Relaxed structures: Cd5HgS6

In Cd5HgS6, every Cd atom was replaced by Mg, Zn or Pb. Each began in the structure of Cd5HgS6, and the atoms and the lattice relaxed within its symmetry.

Zn5HgS6 (P3m1), held on the lattice of Cd5HgS6, relaxed in PBEsol:
{"group": "P3m1", "cell": {"a": 4.13, "c": 20.156}, "sites": [["Hg", "1a", 0, 0, 0.8345], ["S", "1a", 0, 0, 0.2937], ["S", "1a", 0, 0, 0.6185], ["S", "1a", 0, 0, 0.9688], ["S", "1c", "2/3", "1/3", 0.1313], ["S", "1c", "2/3", "1/3", 0.4561], ["S", "1c", "2/3", "1/3", 0.7805], ["Zn", "1a", 0, 0, 0.1713], ["Zn", "1a", 0, 0, 0.4961], ["Zn", "1c", "2/3", "1/3", 0.0088], ["Zn", "1c", "2/3", "1/3", 0.3337], ["Zn", "1c", "2/3", "1/3", 0.6583]]}
